Relaxed structures: Ta2ReS4Se2

In Ta2ReS4Se2, every Ta atom was replaced by V, Nb or Mo. Each began in the structure of Ta2ReS4Se2, and the atoms and the lattice relaxed within its symmetry.

Ta2ReS4Se2 (P3m1), spin-polarized, unstable to distortion according to a learned potential, relaxed in rVV10:
{"group": "P3m1", "cell": {"a": 3.379, "c": 18.889}, "sites": [["Re", "1a", 0, 0, 0.6478], ["S", "1a", 0, 0, 0.2413], ["S", "1a", 0, 0, 0.4073], ["S", "1b", "1/3", "2/3", 0.0822], ["S", "1b", "1/3", "2/3", 0.9162], ["Se", "1b", "1/3", "2/3", 0.5608], ["Se", "1b", "1/3", "2/3", 0.7343], ["Ta", "1a", 0, 0, 0.9997], ["Ta", "1b", "1/3", "2/3", 0.3236]]}

V2ReS4Se2 (P3m1), held on the lattice of Ta2ReS4Se2, spin-polarized, relaxed in rVV10:
{"group": "P3m1", "cell": {"a": 3.379, "c": 18.889}, "sites": [["Re", "1a", 0, 0, 0.6461], ["S", "1a", 0, 0, 0.2462], ["S", "1a", 0, 0, 0.4001], ["S", "1b", "1/3", "2/3", 0.0794], ["S", "1b", "1/3", "2/3", 0.9249], ["Se", "1b", "1/3", "2/3", 0.5587], ["Se", "1b", "1/3", "2/3", 0.7328], ["V", "1a", 0, 0, 0.0027], ["V", "1b", "1/3", "2/3", 0.3224]]}
